Relaxed structures: AgInSe2

Films of AgInSe2 with (100) faces were cut to different thicknesses. Each has the bulk's composition, and bare surfaces. Indices refer to the conventional cell of the ordered crystal (P4/nmm). On the cubic axes of the simpler crystal in which Ag and In aren't told apart, (100) is of the type {110}. The in-plane lattice was held at the bulk's, and all atoms relaxed.

The (100) surface of AgInSe2 (P4/nmm), 3.9 Å film, relaxed in PBEsol (Quantum ESPRESSO):
8
Lattice="3.9131 0 0 0 11.4223 0 0 0 14.9689" pbc="T T F"
Se 2.935 6.461 5.929
Se 2.935 2.06 6.142
Ag 0.978 0.834 7.11
In 2.935 4.228 7.459
In 0.978 7.194 7.51
Ag 2.935 10.589 7.859
Se 0.978 9.362 8.827
Se 0.978 4.961 9.04

The (100) surface of AgInSe2 (P4/nmm), 5.9 Å film, relaxed in PBEsol (Quantum ESPRESSO):
12
Lattice="3.9131 0 0 0 11.4223 0 0 0 16.9379" pbc="T T F"
In 2.935 4.392 6.427
Se 2.935 7.279 6.496
Ag 2.935 9.952 6.739
Se 2.935 1.219 6.812
Ag 0.978 1.34 8.469
Se 0.978 4.354 8.469
In 0.978 7.11 8.469
Se 0.978 9.763 8.469
Se 2.935 1.219 10.126
Ag 2.935 9.952 10.199
Se 2.935 7.279 10.442
In 2.935 4.392 10.511

The (100) surface of AgInSe2 (P4/nmm), 7.9 Å film, relaxed in PBEsol (Quantum ESPRESSO):
16
Lattice="3.9131 0 0 0 11.4223 0 0 0 18.9068" pbc="T T F"
Se 2.935 9.583 4.92
In 2.935 4.698 5.907
In 0.978 8.618 6.319
Ag 2.935 0.194 6.421
Se 0.978 6.154 7.062
Se 2.935 2.482 7.444
Se 0.978 10.217 8.388
Ag 0.978 1.867 9.006
Ag 2.935 9.555 9.901
Se 2.935 1.205 10.518
Se 0.978 8.94 11.463
Se 2.935 5.268 11.844
Ag 0.978 11.228 12.486
In 2.935 2.804 12.588
In 0.978 6.725 13
Se 0.978 1.84 13.987
